YCuSnS3 (P21/m)

The starting structure is a calculated one from the Alexandria database (agm002311896).

How was it computed?
Our DFT code relaxed the cell in HSE06, with our DFT code's soft PAW datasets, plane waves to 420 eV, Gaussian smearing of 0.02 eV. A copy was also relaxed with r2SCAN (our DFT code) and the machine-learned potential PET-OMAD-S.

Computing times, on virtual CPUs of a shared AMD EPYC server
Method | k-points | One run
HSE06 (our DFT code) | 7×3×4 | 52 s on 4 CPUs
HSE06 (VASP) | 4×2×3 | not given
r2SCAN (our DFT code) | 7×3×4 | 62 s on 1 CPU
HLE17 (VASP) | 7×3×4 | not given
SCAN (GPAW) | 7×3×4 | not given
DD-RSH-CAM+SOC (our DFT code) | 4×2×2 | 5 min on 4 CPUs
PET-OMAD-S | n/a | under 1 s on 1 CPU
One run is the wall time to compute the 12-atom cell from scratch, at fixed geometry with those k-points, plus any analysis of its bands, orbitals and charges, which differs between methods. One run of DD-RSH-CAM+SOC (our DFT code) leaves out the run for its permittivity. Semilocal runs correct the energies, forces and stresses of HSE06 (VASP) for a coarse k-mesh, and a single run's time leaves them out.

The formation energy's elemental references include the S8 molecule.

Where are the atoms?
data_YCuSnS3
_symmetry_space_group_name_H-M 'P21/m'
_symmetry_Int_Tables_number 11
_cell_length_a 4.022
_cell_length_b 10.25
_cell_length_c 6.705
_cell_angle_alpha 90
_cell_angle_beta 106.24
_cell_angle_gamma 90
loop_
_atom_site_label
_atom_site_fract_x
_atom_site_fract_y
_atom_site_fract_z
S1 0.0676 0.75 0.1576
S2 0.6236 0.0678 0.2676
Cu1 0.5461 0.25 0.0485
Y1 0 0 0
Sn1 0.4087 0.25 0.4898

What does the calculation predict?
Property | Method and value
Band gap (eV) | HSE06 gives 2.09, r2SCAN gives 1.52
Formation energy (eV/atom) | HSE06 gives −1.199, r2SCAN gives −1.235, PET-OMAD-S gives −1.121
Volume per atom (Å³) | HSE06 gives 22.11, r2SCAN gives 22.07, PET-OMAD-S gives 20.66
Harmonic-mean electron mass (m_e) | r2SCAN gives 0.853
Harmonic-mean hole mass (m_e) | r2SCAN gives 0.80
Highest TO phonon at Γ (cm⁻¹) | PET-OMAD-S gives 298

In HSE06 the gap is indirect; the valence edge is mainly S p and Cu d.

What is known of its stability?
At 0 K, PBEsol in our DFT code finds almost no stiffness against one strain.